Computed properties of VWCo2Sb2 (P-4m2)

This crystal was built from VCoSb (F-43m) by replacing 50% of the V by W in an ordered pattern.

How was it computed?
We optimised the atoms and lattice with plane-wave r2SCAN in our DFT code, keeping the symmetry. For comparison we relaxed it with the hybrid HSE06 (our DFT code) and PBEsol (our DFT code).

Computing times, on virtual CPUs of a shared AMD EPYC server
Method | k-points | One run
r2SCAN (our DFT code) | 9×9×6 | 1.9 min on 1 CPU
PBEsol (our DFT code) | 9×9×6 | 72 s on 1 CPU
rSCAN (VASP) | 9×9×6 | not given
TM (VASP) | 9×9×6 | not given
HSE06 (our DFT code) | 7×7×5 | 92 s on 6 CPUs
PBEsol+DMFT (w2dynamics) | 10×10×8 | not given
One run is the wall time to compute the 6-atom cell from scratch, at fixed geometry with those k-points, plus any analysis of its bands, orbitals and charges, which differs between methods. DMFT's k-points and times are for primitive cells, which can have fewer atoms, and one run covers its bands and all the iterations of its loop.

r2SCAN tends to overstate a metal's moments. HSE06 tends to make a metal's bands too wide and its moments too large, so a GGA is often nearer to measurement. The density of states is a broadened average over interpolated bands, and can be 20% or more from the value at the Fermi level itself. The spins were started parallel, and another order may lie lower.

What does the calculation predict?
Property | Method and value
Formation energy (eV/atom) | r2SCAN gives 0.067, HSE06 gives 0.086, PBEsol gives 0.051
Spin moment per atom (μB) | r2SCAN gives 0.50, HSE06 gives 0.50, PBEsol gives 0.49
Volume per atom (Å³) | r2SCAN gives 16.81, HSE06 gives 16.71, PBEsol gives 16.44
Density of states at E_F (states/eV per atom) | r2SCAN gives 0.65, HSE06 gives 0.17, PBEsol gives 1.03

It has no band gap in r2SCAN, and the states at the Fermi level are mainly V d and Co d. It has none in HSE06 either. The hybrid HSE06 in the program VASP has no result, as it failed a test of convergence. Dynamical mean-field theory (PBEsol+DMFT in w2dynamics; U = 7.3 eV and J = 0.88 eV on Co d; U = 4.9 eV and J = 0.64 eV on V d; a static U of 2 eV on Sb p) describes the paramagnet at 600 K. Such results depend on U and J, and some true Mott insulators stay metals. The paramagnet is a bad metal, in which d electrons of V scatter too strongly to form quasiparticles, so it has no mass enhancement. It has unscreened d moments of up to 2.6 μB.

What is known of its stability?
At 0 K, r2SCAN finds it unstable, with imaginary vibration at the zone centre (down to 179i cm⁻¹), though PBEsol finds no imaginary vibration at the zone centre. In r2SCAN it is unstable against its elements.

Where are the atoms?
The crystal is tetragonal (P-4m2). Its primitive cell in extended XYZ format, in Å:
6
Lattice="0 -2.937 2.937 0 -2.937 -2.937 5.8464 0 0" pbc="T T T"
W 0 0 0
V 2.923 -2.937 0
Co 4.522 -1.469 -1.469
Co 1.324 -1.469 1.469
Sb 2.923 0 0
Sb 0 -2.937 0